Relaxed structures: Cr2N

The amount of B in Cr2N was varied, by putting it in place of one N atom (site 1 of 2) in cells of 27 and 18 atoms. In each cell the atoms and the lattice relaxed.

Cr2N (P-31m), relaxed in BEEF-vdW (VASP):
{"group": "P-31m", "cell": {"a": 4.781, "c": 4.419}, "sites": [["Cr", "6k", 0, 0.3263, 0.2527], ["N", "1a", 0, 0, 0], ["N", "2d", "1/3", "2/3", 0.5]]}

B substituting for N (site 1 of 2) in Cr2N (P-31m), 11.1% B, spin-polarized, relaxed in PBEsol (our DFT code):
{"group": "R-3m", "cell": {"a": 8.234, "c": 13.028}, "sites": [["B", "3a", 0, 0, 0], ["Cr", "18h", 0.0898, 0.5449, 0.7442], ["Cr", "18h", 0.0998, 0.5499, 0.4104], ["Cr", "18h", 0.1067, 0.2135, 0.4195], ["N", "6c", 0, 0, 0.326], ["N", "18g", 0, 0.335, 0.5]]}

B substituting for N (site 1 of 2) in Cr2N (P-31m), 11.1% B, spin-polarized, relaxed in r2SCAN (our DFT code) (doubtful):
{"group": "R-3m", "cell": {"a": 8.424, "c": 13.634}, "sites": [["B", "3a", 0, 0, 0], ["Cr", "18h", 0.103, 0.5515, 0.7486], ["Cr", "18h", 0.1039, 0.552, 0.4106], ["Cr", "18h", 0.1075, 0.5537, 0.0834], ["N", "6c", 0, 0, 0.337], ["N", "18g", 0, 0.3314, 0.5]]}

B substituting for N (site 1 of 2) in Cr2N (P-31m), 16.7% B, relaxed in PBEsol (our DFT code):
{"group": "P-31m", "cell": {"a": 4.765, "c": 8.688}, "sites": [["B", "1a", 0, 0, 0], ["Cr", "6k", 0, 0.3249, 0.6272], ["Cr", "6k", 0, 0.3409, 0.1269], ["N", "1b", 0, 0, 0.5], ["N", "4h", "1/3", "2/3", 0.2543]]}

B substituting for N (site 1 of 2) in Cr2N (P-31m), 16.7% B, relaxed in BEEF-vdW (VASP):
{"group": "P-31m", "cell": {"a": 4.826, "c": 8.803}, "sites": [["B", "1a", 0, 0, 0], ["Cr", "6k", 0, 0.3249, 0.6271], ["Cr", "6k", 0, 0.3411, 0.1258], ["N", "1b", 0, 0, 0.5], ["N", "4h", "1/3", "2/3", 0.2542]]}

B substituting for N (site 1 of 2) in Cr2N (P-31m), 16.7% B, relaxed in r2SCAN (our DFT code):
{"group": "P-31m", "cell": {"a": 4.787, "c": 8.726}, "sites": [["B", "1a", 0, 0, 0], ["Cr", "6k", 0, 0.3242, 0.6275], ["Cr", "6k", 0, 0.3399, 0.1264], ["N", "1b", 0, 0, 0.5], ["N", "4h", "1/3", "2/3", 0.2542]]}

B substituting for N (site 1 of 2) in Cr2N (P-31m), 16.7% B, relaxed in HSE06 (our DFT code):
{"group": "P-31m", "cell": {"a": 4.746, "c": 8.649}, "sites": [["B", "1a", 0, 0, 0], ["Cr", "6k", 0, 0.3211, 0.6307], ["Cr", "6k", 0, 0.338, 0.1272], ["N", "1b", 0, 0, 0.5], ["N", "4h", "1/3", "2/3", 0.2544]]}
